Relaxed structures: Ba2CaNbO6

Films of Ba2CaNbO6 with (010) faces were cut to different thicknesses. Each has the bulk's composition, and bare surfaces. Indices refer to the conventional cell of the ordered crystal (C2/m). The in-plane lattice was held at the bulk's, and all atoms relaxed.

The (010) surface of Ba2CaNbO6 (C2/m), 5.9 Å film, relaxed in r2SCAN (VASP):
20
Lattice="8.4889 0.0181 0 -0.0331 6.0493 0 0 0 18.7504" pbc="T T F"
O 8.437 1.498 6.873
O 0.019 4.569 6.873
Ca 4.228 3.034 7.744
Nb -0.017 3.025 7.905
O 1.993 2.959 8.042
O 6.463 3.109 8.042
Ba 1.885 0.021 8.071
Ba 6.571 6.046 8.071
O 4.284 1.347 9.136
O 4.171 4.72 9.136
O 8.432 1.704 9.615
O 0.023 4.363 9.615
O 2.235 0.075 10.709
Ba 2.343 3.013 10.679
Ba 6.112 3.055 10.679
O 6.221 5.992 10.709
Nb 4.244 0.009 10.846
Ca 0 0 11.006
O 4.28 1.554 11.877
O 4.176 4.514 11.877

The (010) surface of Ba2CaNbO6 (C2/m), 5.9 Å film, relaxed in PBEsol (VASP):
20
Lattice="8.4145 -0.0001 0 -0.0458 6.0175 0 0 0 18.7504" pbc="T T F"
O 8.301 1.464 6.908
O 0.068 4.554 6.908
Ca 4.184 3.009 7.749
Nb -0.023 3.009 7.94
Ba 1.863 0.042 8.088
O 1.974 2.835 8.064
O 6.395 3.182 8.064
Ba 6.506 5.975 8.088
O 4.315 1.328 9.116
O 4.054 4.689 9.116
O 8.284 1.68 9.634
O 0.085 4.337 9.634
O 2.21 0.173 10.687
Ba 2.322 2.967 10.662
Ba 6.047 3.051 10.662
O 6.158 5.844 10.687
Nb 4.207 0 10.81
Ca 0 0 11.001
O 4.298 1.545 11.843
O 4.07 4.473 11.843

The (010) surface of Ba2CaNbO6 (C2/m), 8.9 Å film, relaxed in r2SCAN (VASP):
30
Lattice="8.4889 0.0181 0 -0.0331 6.0493 0 0 0 21.7177" pbc="T T F"
O 8.328 1.481 6.677
O 0.128 4.587 6.677
Nb -0.017 3.025 7.684
O 1.984 2.796 7.914
O 6.471 3.272 7.914
Ba 1.879 0.064 8.012
Ca 4.228 3.034 8.029
Ba 6.577 6.003 8.012
O 8.347 1.66 9.31
O 0.109 4.408 9.31
O 4.446 1.373 9.411
O 4.01 4.695 9.411
Ca 0 0 10.859
Nb 4.244 0.009 10.859
O 2.273 0.273 10.859
Ba 2.004 3.049 10.859
Ba 6.452 3.019 10.859
O 6.183 5.794 10.859
O 4.446 1.373 12.307
O 4.01 4.695 12.307
O 8.347 1.66 12.407
O 0.109 4.408 12.407
Ba 1.879 0.064 13.706
Ca 4.228 3.034 13.689
Ba 6.577 6.003 13.706
O 1.984 2.796 13.803
O 6.471 3.272 13.803
Nb -0.017 3.025 14.033
O 8.328 1.481 15.041
O 0.128 4.587 15.041

The (010) surface of Ba2CaNbO6 (C2/m), 8.9 Å film, relaxed in PBEsol (VASP):
30
Lattice="8.4145 -0.0001 0 -0.0458 6.0175 0 0 0 21.7177" pbc="T T F"
O 8.21 1.449 6.709
O 0.159 4.569 6.709
Nb -0.023 3.009 7.714
O 1.961 2.724 7.953
O 6.408 3.293 7.953
Ba 1.856 0.069 8.051
Ca 4.184 3.009 8.063
Ba 6.513 5.948 8.051
O 8.235 1.63 9.33
O 0.134 4.387 9.33
O 4.466 1.352 9.416
O 3.903 4.666 9.416
Ca 0 0 10.859
Nb 4.207 0 10.859
O 2.249 0.34 10.859
Ba 1.966 3.038 10.859
Ba 6.403 2.979 10.859
O 6.12 5.677 10.859
O 4.466 1.352 12.302
O 3.903 4.666 12.302
O 8.235 1.63 12.388
O 0.134 4.387 12.388
Ba 1.856 0.069 13.667
Ca 4.184 3.009 13.654
Ba 6.513 5.948 13.667
O 1.961 2.724 13.765
O 6.408 3.293 13.765
Nb -0.023 3.009 14.003
O 8.21 1.449 15.008
O 0.159 4.569 15.008

The (010) surface of Ba2CaNbO6 (C2/m), 11.9 Å film, relaxed in r2SCAN (VASP):
40
Lattice="8.4889 0.0181 0 -0.0331 6.0493 0 0 0 24.685" pbc="T T F"
O 8.346 1.493 6.714
O 0.11 4.574 6.714
Nb -0.017 3.025 7.735
Ca 4.228 3.034 7.901
Ba 1.87 0.056 8.033
O 1.977 2.818 7.962
O 6.479 3.249 7.962
Ba 6.585 6.012 8.033
O 4.443 1.342 9.235
O 4.013 4.726 9.235
O 8.354 1.672 9.391
O 0.101 4.395 9.391
Nb 4.244 0.009 10.76
O 2.271 0.285 10.758
Ba 2.048 3.043 10.809
Ba 6.408 3.024 10.809
O 6.185 5.782 10.758
Ca 0 0 11.005
O 4.458 1.433 12.079
O 3.998 4.635 12.079
O 8.259 1.619 12.606
O 0.197 4.448 12.606
Ca 4.228 3.034 13.68
Ba 6.309 0.027 13.876
O 1.957 2.748 13.927
Nb -0.017 3.025 13.925
O 6.499 3.319 13.927
Ba 2.147 6.04 13.876
O 4.362 1.379 15.294
O 4.093 4.688 15.294
O 8.274 1.71 15.45
O 0.182 4.357 15.45
O 2.251 0.215 16.722
Ba 2.357 2.978 16.652
Ba 6.098 3.089 16.652
O 6.204 5.852 16.722
Ca 0 0 16.784
Nb 4.244 0.009 16.95
O 4.371 1.559 17.971
O 4.085 4.509 17.971

The (010) surface of Ba2CaNbO6 (C2/m), 11.9 Å film, relaxed in PBEsol (VASP):
40
Lattice="8.4145 -0.0001 0 -0.0458 6.0175 0 0 0 24.685" pbc="T T F"
O 8.226 1.464 6.76
O 0.143 4.553 6.76
Nb -0.023 3.009 7.781
Ca 4.184 3.009 7.948
O 1.954 2.742 8.022
O 6.415 3.275 8.022
Ba 1.841 0.064 8.085
Ba 6.528 5.953 8.085
O 4.466 1.319 9.25
O 3.903 4.698 9.25
O 8.242 1.639 9.427
O 0.127 4.379 9.427
Nb 4.207 0 10.764
O 2.249 0.355 10.771
Ba 2.008 3.034 10.823
Ba 6.361 2.984 10.823
O 6.12 5.662 10.771
Ca 0 0 11.029
O 4.48 1.411 12.085
O 3.888 4.607 12.085
O 8.119 1.598 12.6
O 0.25 4.42 12.6
Ca 4.184 3.009 13.656
Ba 6.238 0.025 13.862
O 1.935 2.653 13.914
Nb -0.023 3.009 13.921
O 6.434 3.364 13.914
Ba 2.131 5.993 13.862
O 4.357 1.37 15.258
O 4.012 4.648 15.258
O 8.133 1.689 15.435
O 0.235 4.328 15.435
Ba 2.343 2.944 16.6
Ba 6.025 3.073 16.6
Ca 0 0 16.737
O 2.231 0.267 16.663
O 6.138 5.751 16.663
Nb 4.207 0 16.904
O 4.373 1.545 17.925
O 3.995 4.473 17.925
